Relaxed structures: RhAl

Hydrostatic pressure was applied to RhAl. The atoms and the lattice relaxed at each pressure.

RhAl (Pm-3m), at 2.5 GPa, relaxed in LDA (Quantum ESPRESSO):
{"group": "Pm-3m", "cell": {"a": 2.94}, "sites": [["Al", "1a", 0, 0, 0], ["Rh", "1b", 0.5, 0.5, 0.5]]}

RhAl (Pm-3m), at 2.5 GPa, relaxed in r2SCAN (GPAW):
{"group": "Pm-3m", "cell": {"a": 2.978}, "sites": [["Al", "1a", 0, 0, 0], ["Rh", "1b", 0.5, 0.5, 0.5]]}

RhAl (Pm-3m), at 5 GPa, relaxed in LDA (Quantum ESPRESSO):
{"group": "Pm-3m", "cell": {"a": 2.93}, "sites": [["Al", "1a", 0, 0, 0], ["Rh", "1b", 0.5, 0.5, 0.5]]}

RhAl (Pm-3m), at 5 GPa, relaxed in r2SCAN (GPAW):
{"group": "Pm-3m", "cell": {"a": 2.967}, "sites": [["Al", "1a", 0, 0, 0], ["Rh", "1b", 0.5, 0.5, 0.5]]}

RhAl (Pm-3m), at 7.5 GPa, relaxed in LDA (Quantum ESPRESSO):
{"group": "Pm-3m", "cell": {"a": 2.92}, "sites": [["Al", "1a", 0, 0, 0], ["Rh", "1b", 0.5, 0.5, 0.5]]}

RhAl (Pm-3m), at 7.5 GPa, relaxed in r2SCAN (GPAW):
{"group": "Pm-3m", "cell": {"a": 2.957}, "sites": [["Al", "1a", 0, 0, 0], ["Rh", "1b", 0.5, 0.5, 0.5]]}

RhAl (Pm-3m), at 10 GPa, relaxed in PBEsol (VASP):
{"group": "Pm-3m", "cell": {"a": 2.93}, "sites": [["Al", "1a", 0, 0, 0], ["Rh", "1b", 0.5, 0.5, 0.5]]}

RhAl (Pm-3m), at 10 GPa, relaxed in LDA (Quantum ESPRESSO):
{"group": "Pm-3m", "cell": {"a": 2.911}, "sites": [["Al", "1a", 0, 0, 0], ["Rh", "1b", 0.5, 0.5, 0.5]]}

RhAl (Pm-3m), at 10 GPa, relaxed in r2SCAN (GPAW):
{"group": "Pm-3m", "cell": {"a": 2.947}, "sites": [["Al", "1a", 0, 0, 0], ["Rh", "1b", 0.5, 0.5, 0.5]]}

RhAl (Pm-3m), at 10 GPa, relaxed in PBE (CP2K):
{"group": "Pm-3m", "cell": {"a": 2.96}, "sites": [["Al", "1a", 0, 0, 0], ["Rh", "1b", 0.5, 0.5, 0.5]]}
